Relaxed structures: BaSrAl2

Films of BaSrAl2 were cut with (100) or (110) faces. Each has the bulk's composition, and bare surfaces. Indices refer to the conventional cell of the ordered crystal (Cmcm). The in-plane lattice was held at the bulk's, and all atoms relaxed.

BaSrAl2 (Cmcm), relaxed in PBEsol (GPAW):
{"group": "Cmcm", "cell": {"a": 4.524, "b": 17.428, "c": 7.755}, "sites": [["Al", "8f", 0, 0.2507, 0.0829], ["Ba", "4c", 0, 0.1096, 0.75], ["Sr", "4c", 0, 0.3776, 0.75]]}

The (100) surface of BaSrAl2 (Cmcm), 9.0 Å film, relaxed in PBEsol (GPAW):
32
Lattice="17.4282 0 0 0 7.7553 0 0 0 19.7859" pbc="T T F"
Sr 2.459 1.939 6.367
Ba 6.637 1.939 6.408
Ba 10.792 5.816 6.408
Sr 14.969 5.816 6.367
Al 12.987 0.672 6.485
Al 12.987 3.206 6.485
Al 4.442 4.549 6.485
Al 4.442 7.084 6.485
Ba 15.493 1.939 8.655
Ba 1.935 5.816 8.655
Al 4.406 0.632 8.766
Sr 10.829 1.939 8.826
Al 4.406 3.246 8.766
Al 13.022 4.509 8.766
Sr 6.599 5.816 8.826
Al 13.022 7.124 8.766
Al 13.12 0.632 11.02
Sr 2.115 1.939 10.96
Al 13.12 3.246 11.02
Al 4.308 4.509 11.02
Sr 15.313 5.816 10.96
Al 4.308 7.124 11.02
Ba 6.779 1.939 11.131
Ba 10.649 5.816 11.131
Al 4.272 0.672 13.301
Al 4.272 3.206 13.301
Al 13.156 4.549 13.301
Al 13.156 7.084 13.301
Sr 11.173 1.939 13.419
Ba 15.351 1.939 13.378
Ba 2.077 5.816 13.378
Sr 6.255 5.816 13.419

The (110) surface of BaSrAl2 (Cmcm), 8.8 Å film, relaxed in PBEsol (GPAW):
16
Lattice="7.7553 0 0 0 9.0029 0 0 0 20.7982" pbc="T T F"
Ba 1.939 2.36 6.393
Al 4.551 4.356 7.132
Al 7.082 4.356 7.132
Sr 1.939 6.318 7.626
Sr 5.816 1.593 8.69
Al 0.632 3.673 9.311
Al 3.246 3.673 9.311
Ba 5.816 6.045 9.986
Ba 1.939 0.685 10.812
Al 4.509 3.057 11.487
Al 7.124 3.057 11.487
Sr 1.939 5.137 12.108
Sr 5.816 0.412 13.172
Al 0.674 2.374 13.666
Al 3.204 2.374 13.666
Ba 5.816 4.37 14.405
